Relaxed structures: In3Ga2As2Sb3

In In3Ga2As2Sb3, one As atom in 6 (next to 4 In) was replaced by N, Ge or Se. All runs used one cell of 30 atoms, in which the atoms and the lattice relaxed.

In3Ga2As2Sb3 (C2), relaxed in r2SCAN:
{"group": "C2", "cell": {"a": 6.192, "b": 31.25, "c": 4.376, "beta": 134.91}, "sites": [["As", "2b", 0, 0.6515, 0.5], ["As", "2b", 0, 0.846, 0.5], ["Ga", "2a", 0, 0.1937, 0], ["Ga", "2a", 0, 0.6091, 0], ["In", "2a", 0, 0.0051, 0], ["In", "2a", 0, 0.3943, 0], ["In", "2a", 0, 0.7975, 0], ["Sb", "2b", 0, 0.0609, 0.5], ["Sb", "2b", 0, 0.2419, 0.5], ["Sb", "2b", 0, 0.45, 0.5]]}

In3Ga2As2Sb3 (C2), relaxed in PBEsol:
{"group": "C2", "cell": {"a": 6.166, "b": 31.103, "c": 4.357, "beta": 134.89}, "sites": [["As", "2b", 0, 0.6515, 0.5], ["As", "2b", 0, 0.846, 0.5], ["Ga", "2a", 0, 0.1936, 0], ["Ga", "2a", 0, 0.6091, 0], ["In", "2a", 0, 0.0051, 0], ["In", "2a", 0, 0.3943, 0], ["In", "2a", 0, 0.7975, 0], ["Sb", "2b", 0, 0.0609, 0.5], ["Sb", "2b", 0, 0.242, 0.5], ["Sb", "2b", 0, 0.45, 0.5]]}

In3Ga2As2Sb3 (C2), relaxed in HSE06:
{"group": "C2", "cell": {"a": 6.194, "b": 31.099, "c": 4.377, "beta": 134.95}, "sites": [["As", "2b", 0, 0.6539, 0.5], ["As", "2b", 0, 0.8487, 0.5], ["Ga", "2a", 0, 0.3913, 0], ["Ga", "2a", 0, 0.806, 0], ["In", "2a", 0, 0.2024, 0], ["In", "2a", 0, 0.6052, 0], ["In", "2a", 0, 0.9949, 0], ["Sb", "2b", 0, 0.0501, 0.5], ["Sb", "2b", 0, 0.2579, 0.5], ["Sb", "2b", 0, 0.4396, 0.5]]}

In3Ga2As2Sb3 (C2), relaxed in r2SCAN50:
{"group": "C2", "cell": {"a": 6.113, "b": 30.797, "c": 4.323, "beta": 134.95}, "sites": [["As", "2b", 0, 0.1513, 0.5], ["As", "2b", 0, 0.3461, 0.5], ["Ga", "2a", 0, 0.1939, 0], ["Ga", "2a", 0, 0.6088, 0], ["In", "2a", 0, 0.005, 0], ["In", "2a", 0, 0.3946, 0], ["In", "2a", 0, 0.7977, 0], ["Sb", "2b", 0, 0.5604, 0.5], ["Sb", "2b", 0, 0.7422, 0.5], ["Sb", "2b", 0, 0.9499, 0.5]]}

N substituting for As (next to 4 In) in In3Ga2As2Sb3 (C2), 1 in 6, relaxed in r2SCAN:
30
Lattice="-4.3182 -4.3286 0 8.6422 -4.3344 0 -2.1591 -2.1643 15.4094" pbc="T T T"
Sb 4.401 -6.551 1.637
Sb -0.075 -6.442 1.637
Sb 0.001 -2.165 1.714
In 2.163 -6.497 3.261
In -2.149 -2.48 3.5
In 2.151 -1.85 3.5
As 6.563 -4.414 4.741
As 2.081 -4.251 4.741
N -2.158 -4.33 4.761
In -4.017 -4.336 6.02
In -0.299 -4.323 6.02
In 4.322 -4.332 6.213
Sb 0.001 -2.165 7.803
Sb 4.36 -6.554 7.855
Sb -0.034 -6.439 7.855
Ga 2.163 -6.497 9.344
Ga -2.176 -6.535 9.372
Ga 6.501 -6.458 9.372
As 2.153 -8.646 10.704
As -2.158 -4.33 10.693
As 2.173 -4.348 10.704
Ga 0.004 -8.661 12.039
Ga 4.316 -8.66 12.042
Ga 0.01 -4.334 12.042
Sb -4.317 -6.494 13.577
Sb 0.032 -6.503 13.557
Sb 4.294 -6.491 13.557
In -2.112 -6.453 15.312
In 6.437 -6.54 15.312
In 2.163 -6.497 15.367

N substituting for As (next to 4 In) in In3Ga2As2Sb3 (C2), 1 in 6, relaxed in PBEsol:
30
Lattice="-4.2992 -4.3105 0 8.6053 -4.3173 0 -2.1496 -2.1552 15.3394" pbc="T T T"
Sb 4.388 -6.531 1.629
Sb -0.08 -6.41 1.629
Sb 0.001 -2.156 1.712
In 2.154 -6.47 3.242
In -2.14 -2.473 3.489
In 2.143 -1.84 3.489
As 6.535 -4.397 4.717
N -2.148 -4.312 4.741
As 2.073 -4.233 4.717
In -3.999 -4.318 5.988
In -0.298 -4.305 5.988
In 4.304 -4.315 6.186
Sb 4.341 -6.533 7.817
Sb -0.033 -6.408 7.817
Sb 0.001 -2.156 7.762
Ga -2.167 -6.508 9.33
Ga 2.154 -6.47 9.302
Ga 6.475 -6.433 9.33
As -2.148 -4.312 10.642
As 2.144 -8.61 10.655
As 2.165 -4.331 10.655
Ga 0.005 -8.626 11.985
Ga 4.297 -8.625 11.986
Ga 0.012 -4.316 11.986
Sb -4.298 -6.467 13.519
Sb 0.038 -6.476 13.499
Sb 4.27 -6.465 13.499
In 6.407 -6.52 15.241
In -2.098 -6.421 15.241
In 2.154 -6.47 15.307

N substituting for As (next to 4 In) in In3Ga2As2Sb3 (C2), 1 in 6, relaxed in HSE06:
30
Lattice="-4.3255 -4.3284 0 8.6487 -4.326 0 -2.1628 -2.1642 15.3836" pbc="T T T"
Sb 4.402 -6.544 1.639
Sb -0.08 -6.438 1.639
Sb 0 -2.164 1.714
In 2.161 -6.491 3.249
In -2.152 -2.481 3.489
In 2.151 -1.847 3.489
As 6.57 -4.407 4.729
N -2.163 -4.328 4.747
As 2.078 -4.246 4.729
In -4.021 -4.336 6.003
In -0.306 -4.32 6.003
In 4.324 -4.327 6.197
Sb 4.363 -6.548 7.833
Sb -0.04 -6.434 7.833
Sb 0 -2.164 7.779
Ga 2.161 -6.491 9.321
Ga -2.183 -6.533 9.351
Ga 6.506 -6.449 9.351
As 2.151 -8.637 10.69
As -2.163 -4.328 10.677
As 2.172 -4.345 10.69
Ga -0.002 -8.655 12.026
Ga 4.316 -8.651 12.029
Ga 0.006 -4.331 12.029
Sb 0.027 -6.499 13.548
Sb 4.296 -6.483 13.548
Sb -4.326 -6.492 13.566
In -2.119 -6.452 15.292
In 2.161 -6.491 15.346
In 6.442 -6.53 15.292

N substituting for As (next to 4 In) in In3Ga2As2Sb3 (C2), 1 in 6, relaxed in r2SCAN50:
30
Lattice="-4.273 -4.2598 0 8.5577 -4.2715 0 -2.1365 -2.1299 15.1334" pbc="T T T"
Sb 4.355 -6.451 1.617
Sb -0.066 -6.344 1.617
Sb 0.002 -2.132 1.686
In 2.144 -6.398 3.19
In -2.126 -2.438 3.413
In 2.13 -1.826 3.413
N -2.135 -4.262 4.667
As 6.504 -4.35 4.654
As 2.057 -4.185 4.654
In -3.97 -4.267 5.907
In -0.299 -4.257 5.907
In 4.281 -4.268 6.092
Sb 4.322 -6.454 7.706
Sb -0.033 -6.341 7.706
Sb 0.002 -2.132 7.655
Ga -2.151 -6.434 9.198
Ga 2.144 -6.398 9.165
Ga 6.44 -6.361 9.198
As 2.136 -8.511 10.52
As -2.135 -4.262 10.509
As 2.152 -4.284 10.52
Ga 0.008 -8.527 11.834
Ga 4.277 -8.526 11.839
Ga 0.011 -4.269 11.839
Sb 0.032 -6.404 13.337
Sb 4.257 -6.391 13.337
Sb -4.271 -6.392 13.351
In -2.091 -6.356 15.039
In 6.379 -6.439 15.039
In 2.144 -6.398 15.092

Ge substituting for As (next to 4 In) in In3Ga2As2Sb3 (C2), 1 in 6, relaxed in r2SCAN:
30
Lattice="-4.3659 -4.356 0 8.7339 -4.3581 0 -2.1829 -2.178 15.7207" pbc="T T T"
Sb -0.012 -6.553 1.573
Sb 4.38 -6.518 1.573
Sb 0 -2.178 1.567
In 2.184 -6.535 3.324
In -2.175 -2.212 3.351
In 2.175 -2.145 3.351
Ge -2.183 -4.356 4.849
As 2.188 -4.36 4.847
As 6.547 -4.355 4.847
In -4.332 -4.363 6.326
In -0.033 -4.349 6.326
In 4.367 -4.357 6.356
Sb 0.012 -6.523 8.125
Sb 4.357 -6.548 8.125
Sb 0 -2.178 8.129
Ga -2.181 -6.531 9.624
Ga 2.184 -6.535 9.637
Ga -2.184 -2.182 9.624
As 2.187 -8.717 10.965
As -2.183 -4.356 10.964
As 2.181 -4.354 10.965
Ga 0.001 -8.713 12.285
Ga -4.362 -4.361 12.287
Ga -0.003 -4.351 12.287
Sb -4.366 -6.534 13.811
Sb -0.007 -6.534 13.803
Sb 4.375 -6.537 13.803
In 2.184 -6.535 15.537
In -2.184 -6.541 15.564
In 6.553 -6.529 15.564

Ge substituting for As (next to 4 In) in In3Ga2As2Sb3 (C2), 1 in 6, relaxed in PBEsol:
30
Lattice="-4.3476 -4.3343 0 8.6985 -4.3376 0 -2.1738 -2.1671 15.6678" pbc="T T T"
Sb -0.012 -6.523 1.569
Sb 4.364 -6.484 1.569
Sb 0.001 -2.168 1.562
In 2.176 -6.504 3.311
In -2.164 -2.198 3.337
In 2.165 -2.138 3.337
Ge -2.173 -4.335 4.833
As 2.177 -4.338 4.831
As 6.522 -4.335 4.831
In -4.316 -4.342 6.306
In -0.031 -4.327 6.306
In 4.35 -4.337 6.332
Sb 0.012 -6.49 8.096
Sb 4.34 -6.517 8.096
Sb 0.001 -2.168 8.101
Ga -2.171 -6.498 9.594
Ga 2.176 -6.504 9.608
Ga -2.176 -2.171 9.594
As 2.18 -8.675 10.929
As -2.173 -4.335 10.927
As 2.172 -4.332 10.929
Ga 0.002 -8.671 12.241
Ga -4.343 -4.341 12.244
Ga -0.003 -4.329 12.244
Sb -4.347 -6.502 13.768
Sb -0.008 -6.502 13.758
Sb 4.36 -6.506 13.758
In -2.175 -6.512 15.512
In 2.176 -6.504 15.48
In 6.527 -6.496 15.512

Ge substituting for As (next to 4 In) in In3Ga2As2Sb3 (C2), 1 in 6, relaxed in HSE06:
30
Lattice="-4.3575 -4.3734 0 8.71 -4.3685 0 -2.1787 -2.1867 15.7226" pbc="T T T"
Sb -0.014 -6.575 1.564
Sb 4.365 -6.539 1.564
Sb -0.001 -2.186 1.558
In 2.175 -6.557 3.333
In -2.171 -2.217 3.362
In 2.169 -2.155 3.362
Ge -2.18 -4.373 4.844
As 2.182 -4.376 4.842
As 6.527 -4.364 4.842
In -4.328 -4.38 6.338
In -0.032 -4.365 6.338
In 4.354 -4.37 6.366
Sb 4.343 -6.568 8.116
Sb 0.008 -6.546 8.116
Sb -0.001 -2.186 8.119
Ga -2.18 -6.554 9.621
Ga 2.175 -6.557 9.635
Ga -2.18 -2.191 9.621
As 2.177 -8.746 10.963
As -2.18 -4.373 10.961
As 2.173 -4.368 10.963
Ga -0.003 -8.744 12.289
Ga -4.353 -4.378 12.292
Ga -0.006 -4.367 12.292
Sb -4.358 -6.559 13.813
Sb -0.01 -6.557 13.806
Sb 4.361 -6.557 13.806
In 2.175 -6.557 15.547
In -2.183 -6.565 15.574
In 6.534 -6.549 15.574

Se substituting for As (next to 4 In) in In3Ga2As2Sb3 (C2), 1 in 6, relaxed in r2SCAN:
30
Lattice="-4.4365 -4.3913 0 8.8755 -4.3937 0 -2.2183 -2.1956 15.5414" pbc="T T T"
Sb 0.022 -6.577 1.547
Sb 4.418 -6.6 1.547
Sb 0 -2.196 1.546
In 6.646 -6.505 3.214
In 2.23 -2.281 3.214
In 2.22 -6.589 3.274
Se -2.218 -4.392 4.793
As 2.226 -4.4 4.804
As 6.651 -4.386 4.804
In 4.438 -4.393 6.31
In 4.365 -8.777 6.362
In 0.075 -4.4 6.362
Sb -0.008 -6.608 8.06
Sb 4.448 -6.569 8.06
Sb 0 -2.196 8.065
Ga 2.22 -6.589 9.545
Ga -2.216 -6.586 9.56
Ga -2.22 -2.197 9.56
As 2.22 -8.784 10.845
As 2.22 -4.393 10.845
As -2.218 -4.392 10.852
Ga 0.002 -8.784 12.117
Ga 4.435 -8.782 12.115
Ga 0.005 -4.395 12.115
Sb -4.436 -6.587 13.631
Sb 0.006 -6.589 13.638
Sb 4.434 -6.588 13.638
In -2.219 -6.587 15.33
In -2.217 -2.197 15.33
In 2.22 -6.589 15.35

Se substituting for As (next to 4 In) in In3Ga2As2Sb3 (C2), 1 in 6, relaxed in PBEsol:
30
Lattice="-4.4028 -4.3731 0 8.8095 -4.377 0 -2.2014 -2.1866 15.5232" pbc="T T T"
Sb 4.384 -6.576 1.542
Sb 0.024 -6.549 1.542
Sb 0.001 -2.187 1.541
In 6.597 -6.486 3.215
In 2.214 -2.265 3.215
In 2.204 -6.562 3.272
Se -2.201 -4.374 4.782
As 2.209 -4.382 4.792
As 6.601 -4.369 4.792
In 4.339 -8.742 6.347
In 0.069 -4.383 6.347
In 4.405 -4.376 6.298
Sb -0.008 -6.581 8.042
Sb 4.416 -6.543 8.042
Sb 0.001 -2.187 8.046
Ga -2.2 -6.56 9.545
Ga 2.204 -6.562 9.528
Ga -2.201 -2.187 9.545
As 2.203 -8.748 10.828
As -2.201 -4.374 10.836
As 2.205 -4.377 10.828
Ga 0.003 -8.749 12.116
Ga 4.402 -8.745 12.113
Ga 0.006 -4.379 12.113
Sb -4.402 -6.56 13.618
Sb 0.008 -6.563 13.63
Sb 4.401 -6.562 13.63
In -2.203 -6.559 15.321
In 2.204 -6.562 15.345
In -2.199 -2.189 15.321

Se substituting for As (next to 4 In) in In3Ga2As2Sb3 (C2), 1 in 6, relaxed in HSE06:
30
Lattice="-4.417 -4.4035 0 8.8347 -4.4041 0 -2.2085 -2.2017 15.5893" pbc="T T T"
Sb 0.021 -6.594 1.548
Sb 4.397 -6.617 1.548
Sb 0 -2.202 1.543
In 6.617 -6.529 3.226
In 2.218 -2.279 3.226
In 2.209 -6.606 3.285
Se -2.208 -4.404 4.799
As 2.215 -4.41 4.802
As 6.62 -4.398 4.802
In 4.417 -4.404 6.32
In 4.342 -8.799 6.374
In 0.076 -4.412 6.374
Sb -0.007 -6.625 8.062
Sb 4.424 -6.586 8.062
Sb 0 -2.202 8.067
Ga -2.207 -6.603 9.581
Ga 2.209 -6.606 9.57
Ga -2.21 -2.205 9.581
As 2.208 -8.809 10.876
As -2.208 -4.404 10.882
As 2.21 -4.402 10.876
Ga 0 -8.807 12.18
Ga 4.413 -8.806 12.178
Ga 0.005 -4.405 12.178
Sb -4.417 -6.605 13.689
Sb 0.006 -6.605 13.694
Sb 4.411 -6.606 13.694
In -2.21 -6.605 15.395
In 2.209 -6.606 15.416
In -2.207 -2.202 15.395
